Relaxed structures: BeZn2Se2Te

In BeZn2Se2Te, every Be atom was replaced by Mg or Cd. Each began in the structure of BeZn2Se2Te, and the atoms and the lattice relaxed within its symmetry.

BeZn2Se2Te (P3m1), relaxed in r2SCAN (VASP):
{"group": "P3m1", "cell": {"a": 4.007, "c": 9.791}, "sites": [["Be", "1b", "1/3", "2/3", 0.3478], ["Se", "1b", "1/3", "2/3", 0.5751], ["Se", "1c", "2/3", "1/3", 0.9094], ["Te", "1a", 0, 0, 0.2636], ["Zn", "1a", 0, 0, 0.9945], ["Zn", "1c", "2/3", "1/3", 0.6597]]}

BeZn2Se2Te (P3m1), relaxed in LDA (Quantum ESPRESSO):
{"group": "P3m1", "cell": {"a": 3.935, "c": 9.62}, "sites": [["Be", "1b", "1/3", "2/3", 0.3474], ["Se", "1b", "1/3", "2/3", 0.5751], ["Se", "1c", "2/3", "1/3", 0.9095], ["Te", "1a", 0, 0, 0.264], ["Zn", "1a", 0, 0, 0.9945], ["Zn", "1c", "2/3", "1/3", 0.6595]]}

MgZn2Se2Te (P3m1), relaxed in r2SCAN (VASP):
{"group": "P3m1", "cell": {"a": 4.166, "c": 10.356}, "sites": [["Mg", "1b", "1/3", "2/3", 0.3519], ["Se", "1b", "1/3", "2/3", 0.5995], ["Se", "1c", "2/3", "1/3", 0.9092], ["Te", "1a", 0, 0, 0.2353], ["Zn", "1a", 0, 0, 0.9813], ["Zn", "1c", "2/3", "1/3", 0.6728]]}

MgZn2Se2Te (P3m1), relaxed in PBEsol (VASP):
{"group": "P3m1", "cell": {"a": 4.139, "c": 10.342}, "sites": [["Mg", "1b", "1/3", "2/3", 0.3526], ["Se", "1b", "1/3", "2/3", 0.6009], ["Se", "1c", "2/3", "1/3", 0.9093], ["Te", "1a", 0, 0, 0.2332], ["Zn", "1a", 0, 0, 0.9805], ["Zn", "1c", "2/3", "1/3", 0.6735]]}

CdZn2Se2Te (P3m1), relaxed in r2SCAN (VASP):
{"group": "P3m1", "cell": {"a": 4.195, "c": 10.471}, "sites": [["Cd", "1b", "1/3", "2/3", 0.3536], ["Se", "1b", "1/3", "2/3", 0.605], ["Se", "1c", "2/3", "1/3", 0.9088], ["Te", "1a", 0, 0, 0.2296], ["Zn", "1a", 0, 0, 0.9785], ["Zn", "1c", "2/3", "1/3", 0.6745]]}

CdZn2Se2Te (P3m1), relaxed in PBEsol (VASP):
{"group": "P3m1", "cell": {"a": 4.166, "c": 10.405}, "sites": [["Cd", "1b", "1/3", "2/3", 0.354], ["Se", "1b", "1/3", "2/3", 0.6048], ["Se", "1c", "2/3", "1/3", 0.9091], ["Te", "1a", 0, 0, 0.2298], ["Zn", "1a", 0, 0, 0.9783], ["Zn", "1c", "2/3", "1/3", 0.674]]}

CdZn2Se2Te (P3m1), relaxed in LDA (Quantum ESPRESSO):
{"group": "P3m1", "cell": {"a": 4.109, "c": 10.282}, "sites": [["Cd", "1b", "1/3", "2/3", 0.3551], ["Se", "1b", "1/3", "2/3", 0.6052], ["Se", "1c", "2/3", "1/3", 0.9089], ["Te", "1a", 0, 0, 0.2293], ["Zn", "1a", 0, 0, 0.9775], ["Zn", "1c", "2/3", "1/3", 0.6739]]}
